Relaxed structures: TiN

In TiN, a fraction x of the Ti atoms was replaced by Cr. Every composition used one cell of 8 atoms with 4 of these sites, and the atoms and the lattice relaxed.

TiN (Fm-3m), relaxed in BEEF-vdW (VASP):
{"group": "Fm-3m", "cell": {"a": 4.256}, "sites": [["N", "4b", 0, 0, 0.5], ["Ti", "4a", 0, 0, 0]]}

Ti3CrN4 (Pm-3m), spin-polarized, relaxed in r2SCAN (our DFT code):
{"group": "Pm-3m", "cell": {"a": 4.212}, "sites": [["Cr", "1a", 0, 0, 0], ["N", "1b", 0.5, 0.5, 0.5], ["N", "3d", 0, 0, 0.5], ["Ti", "3c", 0, 0.5, 0.5]]}

Ti3CrN4 (Pm-3m), spin-polarized, relaxed in BEEF-vdW (VASP):
{"group": "Pm-3m", "cell": {"a": 4.231}, "sites": [["Cr", "1a", 0, 0, 0], ["N", "1b", 0.5, 0.5, 0.5], ["N", "3d", 0, 0, 0.5], ["Ti", "3c", 0, 0.5, 0.5]]}

Ti3CrN4 (Pm-3m), spin-polarized, relaxed in HSE06 (our DFT code):
{"group": "Pm-3m", "cell": {"a": 4.191}, "sites": [["Cr", "1a", 0, 0, 0], ["N", "1b", 0.5, 0.5, 0.5], ["N", "3d", 0, 0, 0.5], ["Ti", "3c", 0, 0.5, 0.5]]}

TiCrN2 (P4/mmm), spin-polarized, relaxed in BEEF-vdW (VASP):
{"group": "P4/mmm", "cell": {"a": 2.983, "c": 4.191}, "sites": [["Cr", "1a", 0, 0, 0], ["N", "1b", 0, 0, 0.5], ["N", "1c", 0.5, 0.5, 0], ["Ti", "1d", 0.5, 0.5, 0.5]]}

TiCrN2 (P4/mmm), spin-polarized, relaxed in LDA (VASP):
{"group": "P4/mmm", "cell": {"a": 2.915, "c": 4.104}, "sites": [["Cr", "1a", 0, 0, 0], ["N", "1b", 0, 0, 0.5], ["N", "1c", 0.5, 0.5, 0], ["Ti", "1d", 0.5, 0.5, 0.5]]}

TiCrN2 (P4/mmm), spin-polarized, relaxed in HSE06 (our DFT code):
{"group": "P4/mmm", "cell": {"a": 2.959, "c": 4.162}, "sites": [["Cr", "1a", 0, 0, 0], ["N", "1b", 0, 0, 0.5], ["N", "1c", 0.5, 0.5, 0], ["Ti", "1d", 0.5, 0.5, 0.5]]}

TiCr3N4 (Pm-3m), spin-polarized, not the ground state, relaxed in r2SCAN (our DFT code):
{"group": "Pm-3m", "cell": {"a": 4.184}, "sites": [["Cr", "3d", 0, 0, 0.5], ["N", "1a", 0, 0, 0], ["N", "3c", 0, 0.5, 0.5], ["Ti", "1b", 0.5, 0.5, 0.5]]}

TiCr3N4 (Pm-3m), spin-polarized, not the ground state, relaxed in BEEF-vdW (VASP):
{"group": "Pm-3m", "cell": {"a": 4.193}, "sites": [["Cr", "3d", 0, 0, 0.5], ["N", "1a", 0, 0, 0], ["N", "3c", 0, 0.5, 0.5], ["Ti", "1b", 0.5, 0.5, 0.5]]}

TiCr3N4 (Pm-3m), spin-polarized, not the ground state, relaxed in HSE06 (our DFT code):
{"group": "Pm-3m", "cell": {"a": 4.172}, "sites": [["Cr", "3d", 0, 0, 0.5], ["N", "1a", 0, 0, 0], ["N", "3c", 0, 0.5, 0.5], ["Ti", "1b", 0.5, 0.5, 0.5]]}

CrN (Fm-3m), spin-polarized, relaxed in BEEF-vdW (VASP):
{"group": "Fm-3m", "cell": {"a": 4.182}, "sites": [["Cr", "4a", 0, 0, 0], ["N", "4b", 0, 0, 0.5]]}

CrN (Fm-3m), spin-polarized, relaxed in LDA (VASP) (doubtful):
{"group": "Fm-3m", "cell": {"a": 4.006}, "sites": [["Cr", "4a", 0, 0, 0], ["N", "4b", 0, 0, 0.5]]}
